Relaxed structures: USiSe

One point defect at a time was put into USiSe: Si vacancy; Se interstitial; B interstitial. The perfect cell has 30 atoms. In each cell the atoms and the lattice relaxed.

USiSe (I4/mmm), spin-polarized, relaxed in PBEsol:
{"group": "I4/mmm", "cell": {"a": 3.851, "c": 15.88}, "sites": [["Se", "4e", 0, 0, 0.3192], ["Si", "4c", 0, 0.5, 0], ["U", "4e", 0, 0, 0.1343]]}

USiSe (I4/mmm), spin-polarized, relaxed in r2SCAN (doubtful):
{"group": "I4/mmm", "cell": {"a": 3.87, "c": 17.433}, "sites": [["Se", "4e", 0, 0, 0.3119], ["Si", "4c", 0, 0.5, 0], ["U", "4e", 0, 0, 0.1295]]}

A neutral Si vacancy in USiSe (I4/mmm), 30-atom cell, spin-polarized, relaxed in PBEsol:
{"group": "C2/m", "cell": {"a": 12.148, "b": 15.751, "c": 8.607, "beta": 134.25}, "sites": [["Se", "4g", 0, 0.1813, 0], ["Se", "8j", 0.0979, 0.3244, 0.402], ["Se", "8j", 0.1992, 0.1808, 0.7981], ["Si", "2c", 0, 0, 0.5], ["Si", "4i", 0.0912, 0, 0.8913], ["Si", "4i", 0.1046, 0.5, 0.9106], ["Si", "4i", 0.1905, 0, 0.2893], ["Si", "4i", 0.2009, 0.5, 0.2968], ["U", "4g", 0, 0.365, 0], ["U", "8j", 0.1009, 0.1366, 0.4011], ["U", "8j", 0.2059, 0.3655, 0.809]]}

A neutral Se interstitial in USiSe (I4/mmm), 30-atom cell, spin-polarized, relaxed in PBEsol:
31
Lattice="-7.6998 3.9312 0 -3.8534 -7.8695 0 5.7766 1.9691 8.0499" pbc="T T T"
Si -5.762 -6.506 0.094
Si -3.515 -5.724 0.094
Si -9.653 -3.726 0.094
Se -5.829 -3.714 0.094
Si -1.908 -3.695 0.094
Si -3.961 -1.794 0.094
Si -7.884 -1.69 0.094
Si -1.843 -0.876 0.094
Si -5.76 0.091 0.094
Si -7.428 2.083 0.094
Si -4.175 2.105 0.094
U -7.731 -3.719 2.244
U -3.808 0.182 2.215
U -0.03 0.188 2.225
U -3.852 -3.747 2.271
U -7.696 0.157 2.259
Se -5.769 -1.768 3.036
Se -5.776 2.149 3.017
Se -1.944 -5.718 3.052
Se -1.919 -1.804 3.065
Se -1.936 2.172 3.063
Se -3.853 -3.751 5.221
Se -0.013 -3.728 5.175
Se -3.868 0.183 5.185
Se 0.008 0.201 5.202
Se -3.842 4.097 5.173
U -5.807 -1.781 6.013
U 1.925 -1.778 5.966
U -1.954 -1.749 5.994
U -1.92 2.126 5.978
U 1.969 2.151 6.022

A neutral B interstitial in USiSe (I4/mmm), 30-atom cell, spin-polarized, relaxed in PBEsol:
{"group": "I4", "cell": {"a": 8.591, "c": 16.118}, "sites": [["B", "2a", 0, 0, 0.5605], ["Se", "2a", 0, 0, 0.3156], ["Se", "2a", 0, 0, 0.6897], ["Se", "8c", 0.0989, 0.3007, 0.1792], ["Se", "8c", 0.1011, 0.2977, 0.8158], ["Si", "4b", 0, 0.5, 0.4982], ["Si", "8c", 0.0961, 0.7977, 0.9993], ["Si", "8c", 0.1004, 0.8008, 0.4947], ["U", "2a", 0, 0, 0.1318], ["U", "2a", 0, 0, 0.8711], ["U", "8c", 0.0991, 0.2982, 0.6302], ["U", "8c", 0.0998, 0.3027, 0.3629]]}

A neutral B interstitial in USiSe (I4/mmm), 30-atom cell, spin-polarized, relaxed in r2SCAN (doubtful):
{"group": "I4", "cell": {"a": 8.668, "c": 17.521}, "sites": [["B", "2a", 0, 0, 0.5679], ["Se", "2a", 0, 0, 0.3189], ["Se", "2a", 0, 0, 0.6886], ["Se", "8c", 0.0999, 0.3005, 0.1947], ["Se", "8c", 0.1002, 0.295, 0.8187], ["Si", "4b", 0, 0.5, 0.0067], ["Si", "8c", 0.0968, 0.7984, 0.008], ["Si", "8c", 0.0994, 0.8028, 0.5045], ["U", "2a", 0, 0, 0.1368], ["U", "2a", 0, 0, 0.8835], ["U", "8c", 0.0991, 0.3023, 0.3768], ["U", "8c", 0.1005, 0.3022, 0.6352]]}
